Relaxed structures: Hf2TiSe6

In Hf2TiSe6, every Se atom was replaced by S or Te. Each began in the structure of Hf2TiSe6, and the atoms and the lattice relaxed within its symmetry.

Hf2TiSe6 (P-3m1), relaxed in vdW-DF-cx (SIESTA):
{"group": "P-3m1", "cell": {"a": 3.677, "c": 18.188}, "sites": [["Hf", "2c", 0, 0, 0.1689], ["Se", "2d", "1/3", "2/3", 0.0806], ["Se", "2d", "1/3", "2/3", 0.4178], ["Se", "2d", "1/3", "2/3", 0.7428], ["Ti", "1b", 0, 0, 0.5]]}

Hf2TiS6 (P-3m1), relaxed in r2SCAN+D3(BJ) (VASP):
{"group": "P-3m1", "cell": {"a": 3.557, "c": 17.393}, "sites": [["Hf", "2c", 0, 0, 0.1697], ["S", "2d", "1/3", "2/3", 0.0857], ["S", "2d", "1/3", "2/3", 0.4228], ["S", "2d", "1/3", "2/3", 0.7463], ["Ti", "1b", 0, 0, 0.5]]}

Hf2TiS6 (P-3m1), relaxed in rev-vdW-DF2 (VASP):
{"group": "P-3m1", "cell": {"a": 3.548, "c": 17.286}, "sites": [["Hf", "2c", 0, 0, 0.1696], ["S", "2d", "1/3", "2/3", 0.0839], ["S", "2d", "1/3", "2/3", 0.4214], ["S", "2d", "1/3", "2/3", 0.7446], ["Ti", "1b", 0, 0, 0.5]]}

Hf2TiS6 (P-3m1), relaxed in vdW-DF-cx (SIESTA):
{"group": "P-3m1", "cell": {"a": 3.536, "c": 17.155}, "sites": [["Hf", "2c", 0, 0, 0.1695], ["S", "2d", "1/3", "2/3", 0.0827], ["S", "2d", "1/3", "2/3", 0.4201], ["S", "2d", "1/3", "2/3", 0.7438], ["Ti", "1b", 0, 0, 0.5]]}

Hf2TiTe6 (P-3m1), relaxed in rev-vdW-DF2 (VASP):
{"group": "P-3m1", "cell": {"a": 3.873, "c": 19.823}, "sites": [["Hf", "2c", 0, 0, 0.1695], ["Te", "2d", "1/3", "2/3", 0.0784], ["Te", "2d", "1/3", "2/3", 0.4158], ["Te", "2d", "1/3", "2/3", 0.7395], ["Ti", "1b", 0, 0, 0.5]]}

Hf2TiTe6 (P-3m1), relaxed in vdW-DF-cx (SIESTA):
{"group": "P-3m1", "cell": {"a": 3.874, "c": 19.789}, "sites": [["Hf", "2c", 0, 0, 0.1687], ["Te", "2d", "1/3", "2/3", 0.0777], ["Te", "2d", "1/3", "2/3", 0.4152], ["Te", "2d", "1/3", "2/3", 0.7403], ["Ti", "1b", 0, 0, 0.5]]}

Hf2TiS6 (P-3m1), held on the lattice of Hf2TiSe6, relaxed in r2SCAN+D3(BJ) (VASP):
{"group": "P-3m1", "cell": {"a": 3.686, "c": 18.39}, "sites": [["Hf", "2c", 0, 0, 0.1711], ["S", "2d", "1/3", "2/3", 0.0944], ["S", "2d", "1/3", "2/3", 0.4296], ["S", "2d", "1/3", "2/3", 0.7522], ["Ti", "1b", 0, 0, 0.5]]}

Hf2TiS6 (P-3m1), held on the lattice of Hf2TiSe6, relaxed in rev-vdW-DF2 (VASP):
{"group": "P-3m1", "cell": {"a": 3.672, "c": 18.283}, "sites": [["Hf", "2c", 0, 0, 0.1705], ["S", "2d", "1/3", "2/3", 0.0921], ["S", "2d", "1/3", "2/3", 0.4283], ["S", "2d", "1/3", "2/3", 0.7511], ["Ti", "1b", 0, 0, 0.5]]}

Hf2TiS6 (P-3m1), held on the lattice of Hf2TiSe6, relaxed in vdW-DF-cx (SIESTA):
{"group": "P-3m1", "cell": {"a": 3.677, "c": 18.188}, "sites": [["Hf", "2c", 0, 0, 0.1705], ["S", "2d", "1/3", "2/3", 0.0918], ["S", "2d", "1/3", "2/3", 0.4276], ["S", "2d", "1/3", "2/3", 0.7508], ["Ti", "1b", 0, 0, 0.5]]}
